Relaxed structures: CeOS

In CeOS, every S atom was replaced by Se or Te. Each began in the structure of CeOS, and the atoms and the lattice relaxed within its symmetry.

CeOS (F-43m), unstable to distortion according to a learned potential, relaxed in PBE (GPAW):
{"group": "F-43m", "cell": {"a": 6.11}, "sites": [["Ce", "4a", 0, 0, 0], ["O", "4d", 0.25, 0.25, 0.75], ["S", "4c", 0.25, 0.25, 0.25]]}

CeOSe (F-43m), unstable to distortion according to a learned potential, relaxed in PBE (GPAW):
{"group": "F-43m", "cell": {"a": 6.328}, "sites": [["Ce", "4a", 0, 0, 0], ["O", "4d", 0.25, 0.25, 0.75], ["Se", "4c", 0.25, 0.25, 0.25]]}

CeOTe (F-43m), unstable to distortion according to a learned potential, relaxed in PBE (GPAW):
{"group": "F-43m", "cell": {"a": 6.736}, "sites": [["Ce", "4a", 0, 0, 0], ["O", "4d", 0.25, 0.25, 0.75], ["Te", "4c", 0.25, 0.25, 0.25]]}

CeOSe (F-43m), held on the lattice of CeOS, relaxed in PBE (GPAW):
{"group": "F-43m", "cell": {"a": 6.11}, "sites": [["Ce", "4a", 0, 0, 0], ["O", "4d", 0.25, 0.25, 0.75], ["Se", "4c", 0.25, 0.25, 0.25]]}
